Crystal record: Ga4SiS3 (I4/mmm)

Ga4SiS3 was modelled from Sc4SiS3 (I4/mmm) by replacing Sc by Ga.

How was it computed?
Structure relaxed by r2SCAN in our DFT code. Relaxed separately: the hybrid HSE06 (our DFT code) and PBEsol (our DFT code).

Computing times, on virtual CPUs of a shared AMD EPYC server
Method | k-points | One run
r2SCAN (our DFT code) | 9×9×9 | 67 s on 1 CPU
PBEsol (our DFT code) | 9×9×9 | 47 s on 1 CPU
rMS-RPBEl (VASP) | 9×9×9 | not given
r2SCAN+SOC (our DFT code) | 9×9×9 | 67 s on 2 CPUs
HSE06 (our DFT code) | 7×7×7 | 46 s on 6 CPUs
One run is the wall time to compute the 8-atom cell from scratch, at fixed geometry with those k-points, plus any analysis of its bands, orbitals and charges, which differs between methods.

A machine-learned potential finds that this structure, once disturbed, distorts and gains at least 93 meV per atom. r2SCAN: This metal's shear constants change too much with the k-mesh or smearing to give. The formation energy's elemental references include the S8 molecule. HSE06 tends to make a metal's bands too wide and its moments too large, so a GGA is often nearer to measurement. The density of states is a broadened average over interpolated bands, and can be 20% or more from the value at the Fermi level itself.

Where are the atoms?
Tetragonal, I4/mmm (No. 139), with a = 5.211 Å, c = 10.361 Å
Si 2a (0, 0, 0)
S 2b (0, 0, 1/2), 4d (0, 1/2, 1/4)
Ga 4c (0, 1/2, 0), 4e (0, 0, 0.2456)

What does the calculation predict?
Formation energy (eV/atom): r2SCAN gives −0.298, HSE06 gives −0.257, PBEsol gives −0.322
Volume per atom (Å³): r2SCAN gives 17.58, HSE06 gives 17.58, PBEsol gives 17.24
Bulk modulus (GPa): r2SCAN gives 83, HSE06 gives 84, PBEsol gives 84
Density of states at E_F (states/eV per atom): r2SCAN gives 0.22, HSE06 gives 0.21, PBEsol gives 0.23
Shear modulus (GPa): HSE06 gives 51
Debye temperature from elasticity (K): HSE06 gives 414

It has no band gap in r2SCAN, and the states at the Fermi level are mainly Ga s, Ga p and S p. It has none in HSE06 either. rMS-RPBEl in the program VASP disagrees on the formation energy, giving −0.122 eV/atom.

What is known of its stability?
At 0 K, PBEsol finds no imaginary vibration at the zone centre.